Tetragonal CaFe4P2 from first principles

The starting structure is that of CaCu4P2 (P42/mnm), with Cu replaced by Fe.

VASP relaxed the atoms and the lattice in PBE, with PBE PAW potentials (P, Ca_pv, Fe_pv), a 520 eV cutoff, Gaussian smearing of 0.1 eV and 4×4×7 k-points along the computed cell's own vectors. The spins are collinear and spin–orbit coupling is left out, so no moment has an orbital part. An atom's moment is the part within a sphere round it, so the atoms' moments needn't add up to the cell's. In a test, such moments on V to Ni lay typically 0.2 to 0.4 μB from measured ordered moments. In a test, a search of spin orders like the one below ended with antiparallel spins for three in four known antiferromagnets, and with parallel ones for seven in eight ferromagnets.

Computing times, on virtual CPUs of a shared server
Method | k-points | Work | Runs | Total CPU time
PBE (VASP) | 4×4×7 | 1 cell of 14 atoms, relaxed | 7 | 11 h
A total includes any relaxation, mostly from another method's geometry, and further runs for band edges, spin states, other properties or references, whose cells and meshes can differ.

The PBE formation energy is against the pure elements, each relaxed by the same method, and has no fitted corrections. In a test on known compounds, such values lay typically 0.05 eV per atom from measured enthalpies, and over 0.18 in one case of ten. It doesn't show whether the crystal is stable against other compounds.

The crystal is tetragonal, P42/mnm (No. 136), with a = 7.032 Å, c = 3.601 Å. These and the sites are of the conventional cell, and the computed one has 14 atoms.

Element | Site | Position | Spin moment in PBE (μB)
P | 4f | 0.2785, 0.2785, 0 | −0.05
Ca | 2a | 0, 0, 0 | −0.08
Fe | 8i | 0.1550, 0.5802, 0 | 0.95

Net spin moment of the 14-atom cell: PBE gives 7.07 μB
Formation energy: PBE gives −0.537 eV/atom
Volume: PBE gives 12.72 Å³ per atom

In PBE the state given has parallel spins, and no gap or one of under 0.1 eV. Its spins started with sizes of 3 μB on Fe. The crystal was first relaxed from a start with parallel spins, and two other patterns of signs were then tried at that geometry. The first state is the one given. The nearest other had antiparallel spins that cancel, and lay 18 meV per atom of Fe above it. An order that wasn't tried may lie lower. The relaxation kept the symmetry of the atoms and their starting spins. Any distortions of under 0.02 Å were then averaged out.